Relaxed structures: Pt2NiCu9

Shear strain was applied to Pt2NiCu9 between [001] and [100]. The strain is the decrease of the right angle between them, in hundredths of a radian. Only the atoms relaxed in the strained cells.

Pt2NiCu9 (P4/mmm), +1.2% shear strain between [001] and [100], relaxed in PBEsol (Quantum ESPRESSO):
{"group": "P2/m", "cell": {"a": 3.636, "b": 3.636, "c": 10.781, "beta": 90.69}, "sites": [["Cu", "1b", 0, 0.5, 0], ["Cu", "1d", 0.5, 0, 0], ["Cu", "1h", 0.5, 0.5, 0.5], ["Cu", "2m", 0.4998, 0, 0.657], ["Cu", "2n", 0.0011, 0.5, 0.657], ["Cu", "2n", 0.4996, 0.5, 0.1722], ["Ni", "1c", 0, 0, 0.5], ["Pt", "2m", 0.0002, 0, 0.8286]]}

Pt2NiCu9 (P4/mmm), +2.4% shear strain between [001] and [100], relaxed in PBEsol (Quantum ESPRESSO):
{"group": "P2/m", "cell": {"a": 3.636, "b": 3.636, "c": 10.781, "beta": 91.38}, "sites": [["Cu", "1b", 0, 0.5, 0], ["Cu", "1d", 0.5, 0, 0], ["Cu", "1h", 0.5, 0.5, 0.5], ["Cu", "2m", 0.4997, 0, 0.6569], ["Cu", "2n", 0.0021, 0.5, 0.6569], ["Cu", "2n", 0.4993, 0.5, 0.1722], ["Ni", "1c", 0, 0, 0.5], ["Pt", "2m", 0.0004, 0, 0.8286]]}

Pt2NiCu9 (P4/mmm), +3.6% shear strain between [001] and [100], relaxed in PBEsol (Quantum ESPRESSO):
{"group": "P2/m", "cell": {"a": 3.637, "b": 3.636, "c": 10.782, "beta": 92.06}, "sites": [["Cu", "1b", 0, 0.5, 0], ["Cu", "1d", 0.5, 0, 0], ["Cu", "1h", 0.5, 0.5, 0.5], ["Cu", "2m", 0.4995, 0, 0.6569], ["Cu", "2n", 0.0033, 0.5, 0.6569], ["Cu", "2n", 0.4989, 0.5, 0.1721], ["Ni", "1c", 0, 0, 0.5], ["Pt", "2m", 0.0006, 0, 0.8285]]}
